Monoclinic Co5Pt from first principles

The starting structure is that of Co (Fm-3m), with 1/6 of the Co replaced by Pt in one ordered arrangement.

The geometry is from PBEsol (Quantum ESPRESSO, 45 Ry cutoff) under symmetry constraints. Values from the machine-learned potential PET-OMat-S follow a separate relaxation.

Computing times, on virtual CPUs of a shared AMD EPYC server
Method | k-points | One run
PBEsol (Quantum ESPRESSO) | 9×15×6 | 3.4 min on 16 CPUs
PET-OMat-S | n/a | under 1 s on 1 CPU
One run is the wall time to compute the 6-atom cell from scratch, at fixed geometry with those k-points, plus any analysis of its bands, orbitals and charges, which differs between methods.

The density of states is a broadened average over interpolated bands, and can be 20% or more from the value at the Fermi level itself. Bulk Co5Pt was computed with parallel spins. At its relaxed geometry under PBEsol, one antiparallel start ends about 175 meV per magnetic atom higher, and no other order was tried.

data_Co5Pt
_symmetry_space_group_name_H-M 'P2/m'
_symmetry_Int_Tables_number 10
_cell_length_a 4.347
_cell_length_b 2.555
_cell_length_c 6.127
_cell_angle_alpha 90
_cell_angle_beta 90.64
_cell_angle_gamma 90
loop_
_atom_site_label
_atom_site_fract_x
_atom_site_fract_y
_atom_site_fract_z
Co1 0.826 0 0.1535
Co2 0.5 0 0.5
Co3 0.3417 0.5 0.1619
Pt1 0 0.5 0.5

Property | PBEsol | PET-OMat-S
Formation energy (eV/atom) | 0.009 | −0.005
Spin moment per atom (μB) | 1.46 | n/a
Volume per atom (Å³) | 11.34 | 11.83
Bulk modulus (GPa) | n/a | 169
Density of states at E_F (states/eV per atom) | 1.06 | n/a

It has no band gap in PBEsol, and the states at the Fermi level are mainly Co d.

At 0 K, PET-OMat-S finds no imaginary vibration in a supercell of 48 atoms.